Tetragonal LaRhGa3 from first principles

This crystal was derived from LaRhGe3 (I4mm) by replacing Ge by Ga.

PBEsol: plane-wave DFT, gave the structure
PET-OMat-S: machine-learned potential, relaxed for itself
r2SCAN: meta-GGA DFT, relaxed for itself

Computing times, on virtual CPUs of a shared Intel Xeon (Granite Rapids) server
Method | k-points | One run
PBEsol | 9×9×9 | 75 s on 1 CPU
r2SCAN | 9×9×9 | 2.6 min on 1 CPU
PET-OMat-S | n/a | under 1 s on 1 CPU
One run is the wall time to compute the 5-atom cell from scratch, at fixed geometry with those k-points, plus any analysis of its bands, orbitals and charges, which differs between methods.

The plasma energy is the unscreened one, from the bands' slopes on the Fermi surface, which was sampled on a fine grid of its own, and not on the k-mesh. It is not the plasmon's energy, which is shifted by transitions between bands. Among metals that have been measured, Drude fits to optical data mostly come within 10% of such values for simple and noble metals. They are up to about 40% lower for transition metals and their compounds, and lower still for strongly correlated ones. The mean over directions is a root mean square. The resistivity is only the part that phonons cause in a perfect, ordered crystal, by the Boltzmann equation with harmonic phonons and no thermal expansion. In tests, half of 39 compounds measured 1.2 to 2 times PBEsol's, in part from their defects. A third measured more, carbides often several times as much, and a few somewhat less. The mean over directions is the inverse of the mean conductivity, and is near a polycrystal's value.

Formation energy (eV/atom): PBEsol gives −0.715, PET-OMat-S gives −0.700, r2SCAN gives −0.772
Volume per atom (Å³): PBEsol gives 19.28, PET-OMat-S gives 20.21, r2SCAN gives 19.75
Resistivity from phonons at 300 K (mean over directions), in μΩ cm: PBEsol gives 34.0
Drude plasma energy (mean over directions), in eV: PBEsol gives 4.90, r2SCAN gives 4.96

It has no band gap in PBEsol.

At 0 K, PBEsol finds no imaginary vibration in a supercell of 135 atoms.

The crystal is tetragonal, I4mm (No. 107), with a = 4.293 Å, c = 10.458 Å. Its sites are Ga 4b (0, 1/2, 0.1558), 2a (0, 0, 0.0049); Rh 2a (0, 0, 0.7731); La 2a (0, 0, 0.4087).